Relaxed structures: YGa6Al

One point defect at a time was put into YGa6Al: Al vacancy; Ga vacancy (site 1 of 2); C interstitial. The perfect cell has 64 atoms. Its lattice was held, and the atoms relaxed.

YGa6Al (P4/mmm), relaxed in r2SCAN:
{"group": "P4/mmm", "cell": {"a": 6.122, "c": 3.925}, "sites": [["Al", "1c", 0.5, 0.5, 0], ["Ga", "2f", 0, 0.5, 0], ["Ga", "4k", 0.2686, 0.2686, 0.5], ["Y", "1a", 0, 0, 0]]}

YGa6Al (P4/mmm), relaxed in PBEsol:
{"group": "P4/mmm", "cell": {"a": 6.097, "c": 3.895}, "sites": [["Al", "1c", 0.5, 0.5, 0], ["Ga", "2f", 0, 0.5, 0], ["Ga", "4k", 0.2661, 0.2661, 0.5], ["Y", "1a", 0, 0, 0]]}

A neutral Al vacancy in YGa6Al (P4/mmm), 64-atom cell, relaxed in r2SCAN:
{"group": "I4/mmm", "cell": {"a": 12.245, "c": 15.698}, "sites": [["Al", "2a", 0, 0, 0], ["Al", "4c", 0, 0.5, 0], ["Al", "4d", 0, 0.5, 0.25], ["Al", "4e", 0, 0, 0.2535], ["Ga", "8i", 0, 0.2543, 0], ["Ga", "8j", 0, 0.2325, 0.5], ["Ga", "16m", 0.1147, 0.1147, 0.3764], ["Ga", "16m", 0.1152, 0.1152, 0.1251], ["Ga", "16n", 0, 0.2501, 0.248], ["Ga", "32o", 0.114, 0.3823, 0.3752], ["Y", "8f", 0.25, 0.25, 0.25], ["Y", "8h", 0.2495, 0.2495, 0.5]]}

A neutral Al vacancy in YGa6Al (P4/mmm), 64-atom cell, relaxed in PBEsol:
{"group": "I4/mmm", "cell": {"a": 12.194, "c": 15.579}, "sites": [["Al", "2a", 0, 0, 0], ["Al", "4c", 0, 0.5, 0], ["Al", "4d", 0, 0.5, 0.25], ["Al", "4e", 0, 0, 0.2527], ["Ga", "8i", 0, 0.2529, 0], ["Ga", "8j", 0, 0.2371, 0.5], ["Ga", "16m", 0.1152, 0.1152, 0.3771], ["Ga", "16m", 0.1166, 0.1166, 0.125], ["Ga", "16n", 0, 0.2499, 0.2486], ["Ga", "32o", 0.1156, 0.3814, 0.3751], ["Y", "8f", 0.25, 0.25, 0.25], ["Y", "8h", 0.2494, 0.2494, 0.5]]}

A neutral Ga vacancy (site 1 of 2) in YGa6Al (P4/mmm), 64-atom cell, relaxed in r2SCAN:
{"group": "Immm", "cell": {"a": 12.245, "b": 12.245, "c": 15.698}, "sites": [["Al", "4g", 0, 0.2012, 0], ["Al", "4h", 0, 0.2536, 0.5], ["Al", "8l", 0, 0.2603, 0.251], ["Ga", "2b", 0, 0.5, 0.5], ["Ga", "2c", 0, 0, 0.5], ["Ga", "2d", 0, 0.5, 0], ["Ga", "4i", 0, 0, 0.255], ["Ga", "4j", 0, 0.5, 0.2467], ["Ga", "8k", 0.25, 0.25, 0.25], ["Ga", "8n", 0.2498, 0.2518, 0.5], ["Ga", "16o", 0.1121, 0.3592, 0.1167], ["Ga", "16o", 0.1143, 0.1385, 0.3753], ["Ga", "16o", 0.1158, 0.1308, 0.1333], ["Ga", "16o", 0.1183, 0.3698, 0.3761], ["Y", "4e", 0.2407, 0, 0], ["Y", "4f", 0.2493, 0, 0.5], ["Y", "8m", 0.2475, 0.5, 0.2437]]}

A neutral Ga vacancy (site 1 of 2) in YGa6Al (P4/mmm), 64-atom cell, relaxed in PBEsol:
{"group": "Immm", "cell": {"a": 12.194, "b": 12.194, "c": 15.579}, "sites": [["Al", "4g", 0, 0.2088, 0], ["Al", "4h", 0, 0.2551, 0.5], ["Al", "8l", 0, 0.2548, 0.251], ["Ga", "2b", 0, 0.5, 0.5], ["Ga", "2c", 0, 0, 0.5], ["Ga", "2d", 0, 0.5, 0], ["Ga", "4i", 0, 0, 0.2562], ["Ga", "4j", 0, 0.5, 0.2468], ["Ga", "8k", 0.25, 0.25, 0.25], ["Ga", "8n", 0.2478, 0.2478, 0], ["Ga", "16o", 0.1135, 0.3609, 0.1187], ["Ga", "16o", 0.1164, 0.137, 0.3765], ["Ga", "16o", 0.1167, 0.128, 0.1314], ["Ga", "16o", 0.1188, 0.3702, 0.3748], ["Y", "4e", 0.2445, 0, 0], ["Y", "4f", 0.2499, 0.5, 0], ["Y", "8m", 0.248, 0.5, 0.244]]}

A neutral C interstitial in YGa6Al (P4/mmm), 64-atom cell, relaxed in r2SCAN:
65
Lattice="6.1224 6.1224 7.8491 -6.1224 6.1224 -7.8491 -6.1224 -6.1224 7.8491" pbc="T T T"
Ga -6.171 3.002 -3.816
Y -6.029 6.096 -3.825
Ga -1.723 4.534 -2.155
Ga -1.723 7.66 -2.152
Ga -1.648 1.647 -2.039
Ga -1.652 10.551 -2.038
Ga -4.455 1.612 -1.865
Ga -7.774 4.429 -1.886
Ga -7.845 1.538 -1.772
Ga -4.496 4.41 -1.829
Ga -6.021 3.04 0
Al -2.869 3.075 0.003
Ga -3.078 6.095 -0.026
Al -2.873 9.122 0.004
Y -6.067 -0.024 0.15
Ga -9.204 -0.031 0.384
C -7.821 -0.029 1.962
Ga -1.495 1.574 1.962
Ga -4.293 1.667 1.962
Ga 1.409 1.747 1.962
Ga -7.567 1.996 1.962
Ga -4.437 4.441 1.962
Ga -1.568 4.524 1.962
Ga 1.5 4.553 1.962
Ga 1.499 7.641 1.962
Ga -1.571 7.67 1.962
Ga -4.434 7.751 1.962
Ga 1.404 10.444 1.962
Ga -1.498 10.622 1.962
Ga -9.204 -0.031 3.54
Y -6.067 -0.024 3.775
Ga -2.967 -0.018 3.921
Ga -6.021 3.04 3.925
Al 2.857 3.03 3.919
Al -2.869 3.075 3.921
Al -2.873 9.122 3.921
Al 2.854 9.166 3.918
Ga -0.041 3.068 4.034
Ga -3.078 6.095 3.951
Ga 2.98 6.103 3.997
Y -0.055 6.096 4.056
Ga -4.492 -4.465 5.757
Ga -4.453 -1.659 5.791
Ga -4.455 1.612 5.789
Ga -4.496 4.41 5.754
Ga -1.648 1.647 5.964
Ga 1.63 1.657 6.016
Ga 1.669 4.463 5.983
Ga -1.723 4.534 6.08
Ga -6.163 -3.054 7.74
Y -6.177 -0.026 7.718
Ga -6.171 3.002 7.74
Y -6.029 6.096 7.75
Ga -3.142 -0.019 7.777
Ga 0.12 3.033 7.848
Al -3.266 -3.093 7.854
Y -0.044 -0.025 7.909
Al -3.269 3.043 7.855
Ga 3.155 6.105 7.853
Ga -1.855 -1.546 9.811
Ga -1.855 1.497 9.811
Ga -1.433 4.071 9.811
Ga 1.831 4.41 9.811
Y -0.044 -0.025 11.714
Ga 0.12 3.033 11.774

A neutral C interstitial in YGa6Al (P4/mmm), 64-atom cell, relaxed in PBEsol:
65
Lattice="6.0972 6.0972 7.7895 -6.0972 6.0972 -7.7895 -6.0972 -6.0972 7.7895" pbc="T T T"
Y -6.048 6.072 -3.855
Ga -6.138 2.992 -3.798
Ga -1.678 4.529 -2.09
Ga -1.678 7.615 -2.09
Ga -10.559 1.605 -1.989
Ga -1.63 1.606 -1.972
Ga -1.63 10.539 -1.972
Ga -4.46 1.587 -1.862
Ga -7.727 4.442 -1.923
Ga -4.461 4.443 -1.905
Ga -4.462 7.702 -1.905
Ga -7.775 1.518 -1.804
Ga -2.996 -0.026 0.038
Ga -6.037 3.045 -0.041
Al -2.939 3.073 -0.002
Y -6.109 6.072 0.002
Ga -3.046 6.072 -0.002
Al -2.939 9.071 -0.002
Y -6.083 -0.025 0.147
Ga -9.186 -0.023 0.336
C -7.817 -0.024 1.947
Ga -1.527 1.601 1.947
Ga -4.354 1.654 1.947
Ga 1.451 1.741 1.947
Ga -7.532 1.989 1.947
Ga -4.471 4.45 1.947
Ga -1.552 4.492 1.947
Ga -4.472 7.695 1.947
Ga -1.551 7.652 1.947
Ga 1.452 10.405 1.947
Ga -1.527 10.543 1.947
Ga -9.186 -0.023 3.558
Y -6.083 -0.025 3.748
Ga -2.996 -0.026 3.857
Ga -6.037 3.045 3.936
Al -2.939 3.073 3.897
Al 2.934 3.065 3.89
Y -6.109 6.072 3.893
Ga -3.046 6.072 3.897
Al -2.939 9.071 3.897
Al 2.933 9.08 3.89
Ga -0.041 3.056 3.991
Y -0.026 6.072 3.993
Ga 2.995 6.072 3.965
Ga -4.461 -1.638 5.757
Ga -4.46 1.587 5.757
Ga -4.461 4.443 5.8
Ga -1.63 1.606 5.866
Ga 1.637 4.459 5.927
Ga -1.678 4.529 5.985
Ga -6.138 -3.041 7.694
Y -6.123 -0.025 7.691
Ga -3.102 -0.025 7.719
Ga -6.138 2.992 7.693
Ga 0.058 3.002 7.749
Y -6.048 6.072 7.75
Al -3.163 -3.032 7.794
Al -3.164 2.983 7.794
Ga -4.562 -1.556 9.737
Ga -1.736 -1.492 9.737
Ga -1.736 1.442 9.737
Ga -4.562 1.507 9.737
Ga -1.438 4.059 9.737
Ga 1.744 4.393 9.737
Ga 0.058 3.002 11.725
